Relaxed structures: CaSn3O4

Biaxial strain was applied to a sheet of CaSn3O4 in its plane. Positive strain is tensile. Only the atoms relaxed in the strained cells.

A sheet of CaSn3O4, +1% biaxial strain in its plane, relaxed in PBE (VASP):
8
Lattice="7.3468 0 0 0 4.3233 0 0 0 15.3837" pbc="T T F"
Sn 0 0 6.593
Ca 3.673 0 6.873
O 0 2.162 7.459
O 3.673 2.162 7.539
O 1.679 0 7.895
O 5.667 0 7.895
Sn 1.786 2.162 8.8
Sn 5.561 2.162 8.8

A sheet of CaSn3O4, +2% biaxial strain in its plane, relaxed in PBE (VASP):
8
Lattice="7.4195 0 0 0 4.3661 0 0 0 15.3837" pbc="T T F"
Sn 0 0 6.596
Ca 3.71 0 6.91
O 0 2.183 7.457
O 3.71 2.183 7.544
O 1.691 0 7.89
O 5.729 0 7.89
Sn 1.795 2.183 8.784
Sn 5.624 2.183 8.784

A sheet of CaSn3O4, +3% biaxial strain in its plane, relaxed in PBE (VASP):
8
Lattice="7.4922 0 0 0 4.4089 0 0 0 15.3837" pbc="T T F"
Sn 0 0 6.6
Ca 3.746 0 6.948
O 0 2.204 7.455
O 3.746 2.204 7.549
O 1.702 0 7.885
O 5.79 0 7.885
Sn 1.805 2.204 8.767
Sn 5.687 2.204 8.767
